Hexagonal Ba2PtAuAs2 from first principles

The starting structure is that of SrPtAs (P6_3/mmc), with Sr replaced by Ba and half of the Pt replaced by Au in one ordered arrangement.

Structure relaxed by PBE in a DFT program. Relaxed separately: the machine-learned potential SevenNet-0.

Computing times, on virtual CPUs of a shared Intel Xeon (Granite Rapids) server
Method | k-points | One run
PBE | 10×10×4 | 30 s on 1 CPU
r2SCAN | 10×10×4 | 1.8 min on 1 CPU
SevenNet-0 | n/a | under 1 s on 1 CPU
One run is the wall time to compute the 6-atom cell from scratch, at fixed geometry with those k-points, plus any analysis of its bands, orbitals and charges, which differs between methods.

The density of states is a broadened average over interpolated bands, and can be 20% or more from the value at the Fermi level itself.

Hexagonal, P-6m2 (No. 187), with a = 4.460 Å, c = 9.516 Å
As 1b (0, 0, 1/2), 1c (1/3, 2/3, 0)
Ba 2i (2/3, 1/3, 0.260)
Pt 1d (1/3, 2/3, 1/2)
Au 1a (0, 0, 0)

Property | Method and value
Formation energy (eV/atom) | PBE gives −0.972, SevenNet-0 gives −0.995
Volume per atom (Å³) | PBE gives 27.32, SevenNet-0 gives 27.45
Bulk modulus (GPa) | PBE gives 58, SevenNet-0 gives 57
Density of states at E_F (states/eV per atom) | PBE gives 0.35
Shear modulus (GPa) | PBE gives 29, SevenNet-0 gives 19
Highest phonon at Γ (cm⁻¹) | PBE gives 166, SevenNet-0 gives 140

It has no band gap in PBE, and the states at the Fermi level are mainly Pt d and As p.

At 0 K, PBE finds no imaginary vibration at the zone centre.